Crystal record: ScAsO4 (P21/c)

This crystal was derived from ScSbO4 (P21/c) by replacing Sb by As.

How was it computed?
VASP relaxed the cell in r2SCAN, with PBE PAW potentials (O, Sc_sv, As), a 520 eV cutoff, Gaussian smearing of 0.02 eV. That geometry also served for the hybrid HSE06 (VASP). A copy was also relaxed with PBEsol (VASP).

Computing times, on virtual CPUs of a shared Intel Xeon server
Method | k-points | One run
r2SCAN (VASP) | 5×5×5 | 3.9 min on 1 CPU
PBEsol (VASP) | 5×5×5 | 2 min on 1 CPU
LAK (VASP) | 5×5×5 | 3.2 min on 2 CPUs
HSE06 (VASP) | 3×3×3 | 6.8 min on 12 CPUs
M06-HF (VASP) | 3×3×3 | 8.1 min on 12 CPUs
HSE06+BSE (VASP) | 5×5×5 | 12 min on 16 CPUs
One run is the wall time to compute the 12-atom cell from scratch, at fixed geometry with those k-points, plus any analysis of its bands, orbitals and charges, which differs between methods. The time of a method with +BSE in its name includes its semilocal bands and screening, but not the run whose gap it borrows.

Optical values are for the mean permittivity over polarisations, from direct transitions, broadened by 0.1 eV or more, and lack excitons, local fields and phonons. They have a k-mesh of their own (8×8×8), which can leave them a few per cent off. For HSE06 they come from the transitions of r2SCAN, all moved by the difference between the direct gaps, which can jump by a few tenths of an eV where that gap changes its k-point or its bands. The onset of absorption is not the band gap. In tests on known crystals, it was typically 23% too low in PBEsol and 8% too low in r2SCAN, but 9% too high with the hybrid HSE06. In tests on transparent crystals, the index at 589 nm was typically 11% too high in PBEsol and 6% too high in r2SCAN, and 3 or 4% off with the hybrid HSE06.

Where are the atoms?
{"space_group": "P21/c (No. 14)", "abc_angstrom": [5.442, 4.577, 5.336], "angles": [90, 109.77, 90], "sites": [["O", "4e", 0.1857, 0.1608, 0.3832], ["O", "4e", 0.6344, 0.2726, 0.3124], ["Sc", "2a", 0, 0, 0], ["As", "2d", 0.5, 0, 0.5]]}

Sc has 6 O at 2.06 to 2.17 Å; As has 6 O at 1.77 to 1.89 Å.

What does the calculation predict?
Property | r2SCAN | HSE06 | PBEsol
Band gap (eV) | 2.58 | 3.80 | 1.92
Formation energy (eV/atom) | −2.402 | n/a | −2.278
Volume per atom (Å³) | 10.42 | n/a | 10.46
Onset of strong absorption (10 per μm), in eV | 4.17 | 5.24 | 3.48
Reflectance at 589 nm (%) | 13.6 | 11.7 | 16.8
Refractive index at 589 nm | 2.17 | 2.04 | 2.39

In r2SCAN the gap is direct; the valence edge is mainly O p; the conduction edge is mainly O p and As s. M06-HF typically makes a semiconductor's gap 4.5 eV too wide. The hybrid M06-HF in the program VASP disagrees on the band gap, giving 11.77 eV. Excitons were added by the Bethe-Salpeter equation (HSE06+BSE, in VASP), on r2SCAN bands moved rigidly to the gap of HSE06. The equation's k-mesh and limited bands can put its refractive index 5% off, or 10% near the absorption edge. HSE06's gap is often 1 to 3 eV too narrow in a wide-gap crystal, and about 1 eV in a thin film, which puts the excitons too low by as much, and an index up to 15% too high. In HSE06+BSE, the mean refractive index at 589 nm is 2.14.

What is known of its stability?
At 0 K, the machine-learned potential SevenNet-l3i5 finds no imaginary vibration in a supercell of 48 atoms.